Ti2IrCo5 (Amm2)

This crystal was modelled from Ta2IrCo5 (Amm2; itself made from TaCo3 by substitution) by replacing Ta by Ti.

How was it computed?
PBEsol: plane-wave DFT (GPAW), gave the structure
MACE-MPA-0: machine-learned potential, relaxed for itself
r2SCAN: meta-GGA DFT (VASP), at the PBEsol geometry

Computing times, on virtual CPUs of a shared server
Method | k-points | One run
PBEsol (GPAW) | 9×8×8 | 2 min on 8 CPUs
r2SCAN (VASP) | 9×8×8 | not given
MACE-MPA-0 | n/a | under 1 s on 1 CPU
One run is the wall time to compute the 8-atom cell from scratch, at fixed geometry with those k-points, plus any analysis of its bands, orbitals and charges, which differs between methods.

The density of states is a broadened average over interpolated bands, and can be 20% or more from the value at the Fermi level itself. The properties listed below are for a state with no moment on Co.

Where are the atoms?
The crystal is orthorhombic (Amm2). Its primitive cell in JSON:
{"lattice_angstrom": [[0.0, -4.0993, 0.0], [-4.4303, 0.0, 2.5708], [-4.4303, 0.0, -2.5708]], "species": ["Co", "Co", "Co", "Co", "Co", "Ti", "Ti", "Ir"], "fractional": [[0.0, 0.838, 0.838], [0.0, 0.8363, 0.3212], [0.0, 0.3212, 0.8363], [0.5, 0.1542, 0.6782], [0.5, 0.6782, 0.1542], [0.0, 0.3449, 0.3449], [0.5, 0.6627, 0.6627], [0.5, 0.1646, 0.1646]]}

What is known of its stability?
At 0 K, MACE-MPA-0 finds no imaginary vibration in a supercell of 64 atoms.

What does the calculation predict?
Property | Method and value
Formation energy (eV/atom) | PBEsol gives −0.324, MACE-MPA-0 gives −0.310
Volume per atom (Å³) | PBEsol gives 11.67, MACE-MPA-0 gives 12.29
Bulk modulus (GPa) | MACE-MPA-0 gives 187
Density of states at E_F (states/eV per atom) | PBEsol gives 1.36, r2SCAN gives 1.04

It has no band gap in PBEsol, and the states at the Fermi level are mainly Co d.